MgSiO3 (P21/m)

This crystal was modelled from MgGeO3 (P21/m) by replacing Ge by Si.

Method
We optimised the atoms and lattice with plane-wave HSE06+D3 in VASP, keeping the symmetry. We then ran G0W0@r2SCAN (VASP) on the result. For comparison we relaxed it with r2SCAN+D3(BJ) (our DFT code).

Computing times, on virtual CPUs of a shared AMD EPYC server
Method | k-points | One run
HSE06+D3 (VASP) | 3×4×2 | not given
r2SCAN+D3(BJ) (our DFT code) | 5×8×4 | 42 s on 1 CPU
mTASK (VASP) | 5×8×4 | not given
r2SCAN+rVV10 (VASP) | 5×8×4 | not given
DD-RSH-CAM (our DFT code) | 3×5×2 | 35 s on 1 CPU
G0W0@r2SCAN (VASP) | 3×5×2 | not given
QSGW (VASP) | 2×3×1 | not given
RPA@r2SCAN (VASP) | n/a | not given
G0W0+BSE (VASP) | 6×11×5 | not given
One run is the wall time to compute the 10-atom cell from scratch, at fixed geometry with those k-points, plus any analysis of its bands, orbitals and charges, which differs between methods. One run of DD-RSH-CAM (our DFT code) leaves out the run for its permittivity. Semilocal runs correct the energies, forces and stresses of HSE06+D3 (VASP) for a coarse k-mesh, and a single run's time leaves them out. The time of a method with +BSE in its name includes its semilocal bands and screening, but not the run whose gap it borrows. The RPA's time for a cell covers about twenty starts of its program, on the primitive cell and several k-meshes, which count as one run.

The G0W0@r2SCAN gap is rough, as its basis and k-mesh aren't fully converged. HSE06+D3 (VASP): In tests on layered crystals, this functional mostly had a layer's own lattice within 1%, but put the layers 2 to 3% too far apart. The HSE06+D3 k-mesh is coarse, which can put its gap about 0.1 eV off.

Structure
Monoclinic, P21/m (No. 11), with a = 5.367 Å, b = 2.858 Å, c = 7.370 Å, β = 96.6°
O 2e (0.915, 1/4, 0.143), 2e (0.428, 1/4, 0.193), 2e (0.245, 1/4, 0.594)
Mg 2e (0.187, 3/4, 0.134)
Si 2e (0.710, 1/4, 0.291)

Stability
At 0 K, HSE06+D3 finds no imaginary vibration at the zone centre. The RPA's numerical error is about 5 meV per atom in a crystal with a clear gap and 15 in one without, or at times three times that, so it doesn't resolve smaller differences. In RPA@r2SCAN (VASP), at the HSE06+D3 geometry, this crystal's formation energy from the elements is −3.072 eV/atom.

Properties
Band gap (eV): HSE06+D3 gives 6.82, G0W0@r2SCAN gives 8.18, r2SCAN+D3(BJ) gives 5.66
Formation energy (eV/atom): r2SCAN+D3(BJ) gives −3.038
Volume per atom (Å³): HSE06+D3 gives 11.23, r2SCAN+D3(BJ) gives 10.96
Harmonic-mean electron mass (m_e): r2SCAN+D3(BJ) gives 0.449
Harmonic-mean hole mass (m_e): r2SCAN+D3(BJ) gives 4.96
Highest TO phonon at Γ (cm⁻¹): HSE06+D3 gives 1055, r2SCAN+D3(BJ) gives 1048

In HSE06+D3 the gap is indirect. QSGW tends to overestimate gaps. The self-consistent QSGW in the program VASP gives a band gap of 9.36 eV. Excitons were added by the Bethe-Salpeter equation (G0W0+BSE, in VASP), on r2SCAN bands moved rigidly to the gap of G0W0@r2SCAN. In tests, such excitons' binding energies lay 10 to 90% above those of published calculations. The ions are held still. In a polar crystal their screening weakens the real binding, at times severalfold if it is well under 1 eV. The equation's k-mesh and limited bands can put its refractive index 5% off, or 10% near the absorption edge. Too narrow a borrowed gap puts the excitons too low by as much, and an index too high. In G0W0+BSE, the lowest direct exciton's binding energy is 0.99 eV, the lowest bright exciton's energy is 7.32 eV and the mean refractive index at 589 nm is 1.57. The binding energy counts from the smallest direct gap, and that exciton is dark or weak. The cohesive energies that follow leave out zero-point motion and spin-orbit coupling. Auxiliary-field quantum Monte Carlo (AFQMC, in our DFT code with VASP) gives a cohesive energy of 5.96 ± 0.07 eV/atom at the HSE06+D3 geometry, while PBEsol gives 6.16, r2SCAN gives 5.97, Hartree-Fock gives 4.21 and the RPA on Hartree-Fock's orbitals gives 5.65.

Experiment
A sample of this composition has been made, with a cell that fits R-3 (Reynard et al., 1996).